Relaxed structures: Sc2InY2N5

Films of Sc2InY2N5 with (010) faces were cut to different thicknesses. Each has the bulk's composition, and bare surfaces. Indices refer to the conventional cell of the ordered crystal (Immm). The in-plane lattice was held at the bulk's, and all atoms relaxed.

Sc2InY2N5 (Immm), relaxed in PBEsol (Quantum ESPRESSO):
{"group": "Immm", "cell": {"a": 3.303, "b": 4.671, "c": 16.519}, "sites": [["In", "2c", 0, 0, 0.5], ["N", "2b", 0, 0.5, 0.5], ["N", "4j", 0, 0.5, 0.1066], ["N", "4j", 0, 0.5, 0.2943], ["Sc", "4i", 0, 0, 0.2978], ["Y", "4i", 0, 0, 0.1022]]}

The (010) surface of Sc2InY2N5 (Immm), 4.7 Å film, relaxed in PBEsol (Quantum ESPRESSO):
20
Lattice="16.5191 0 0 0 3.3028 0 0 0 15.3368" pbc="T T F"
N 8.26 0 6.161
Y 6.548 1.651 6.276
Y 9.971 1.651 6.276
N 4.819 0 6.558
N 11.701 0 6.558
Sc 3.223 1.651 6.713
Sc 13.296 1.651 6.713
N 1.661 0 6.786
N 14.858 0 6.786
In 0 1.651 6.86
In 8.26 0 8.477
Sc 5.037 0 8.624
Sc 11.482 0 8.624
N 6.599 1.651 8.551
N 9.92 1.651 8.551
N 3.441 1.651 8.778
N 13.078 1.651 8.778
Y 1.711 0 9.061
Y 14.808 0 9.061
N 0 1.651 9.176

The (010) surface of Sc2InY2N5 (Immm), 7.0 Å film, relaxed in PBEsol (Quantum ESPRESSO):
30
Lattice="16.5191 0 0 0 3.3028 0 0 0 17.6737" pbc="T T F"
N 1.703 0 6.481
N 14.816 0 6.481
In 0 1.651 6.491
N 4.819 0 6.637
N 8.26 0 6.556
N 11.7 0 6.637
Sc 3.26 1.651 6.622
Y 6.537 1.651 6.57
Y 9.982 1.651 6.57
Sc 13.259 1.651 6.622
Y 1.612 0 8.837
Sc 4.876 0 8.837
In 8.26 0 8.837
Sc 11.643 0 8.837
Y 14.907 0 8.837
N 0 1.651 8.837
N 3.312 1.651 8.837
N 6.453 1.651 8.837
N 10.066 1.651 8.837
N 13.207 1.651 8.837
N 4.819 0 11.036
N 11.7 0 11.036
N 8.26 0 11.117
Sc 3.26 1.651 11.052
Y 6.537 1.651 11.104
Y 9.982 1.651 11.104
Sc 13.259 1.651 11.052
N 1.703 0 11.193
N 14.816 0 11.193
In 0 1.651 11.183

The (010) surface of Sc2InY2N5 (Immm), 9.3 Å film, relaxed in PBEsol (Quantum ESPRESSO):
40
Lattice="16.5191 0 0 0 3.3028 0 0 0 20.0105" pbc="T T F"
N 8.26 0 6.418
Y 6.512 1.651 6.457
Y 10.007 1.651 6.457
N 1.666 0 6.602
N 4.793 0 6.611
N 11.726 0 6.611
N 14.853 0 6.602
In 0 1.651 6.621
Sc 3.225 1.651 6.672
Sc 13.294 1.651 6.672
In 8.26 0 8.672
N 6.458 1.651 8.707
N 10.061 1.651 8.707
Sc 4.9 0 8.782
Sc 11.619 0 8.782
N 3.348 1.651 8.845
N 13.171 1.651 8.845
Y 1.649 0 8.97
Y 14.87 0 8.97
N 0 1.651 9.032
N 8.26 0 10.978
Y 6.61 1.651 11.041
Y 9.909 1.651 11.041
N 4.912 0 11.166
N 11.607 0 11.166
Sc 3.36 1.651 11.229
Sc 13.159 1.651 11.229
N 1.801 0 11.304
N 14.718 0 11.304
In 0 1.651 11.338
Sc 5.035 0 13.339
Sc 11.485 0 13.339
In 8.26 0 13.39
N 3.467 1.651 13.4
N 6.594 1.651 13.408
N 9.926 1.651 13.408
N 13.053 1.651 13.4
Y 1.748 0 13.554
Y 14.771 0 13.554
N 0 1.651 13.592
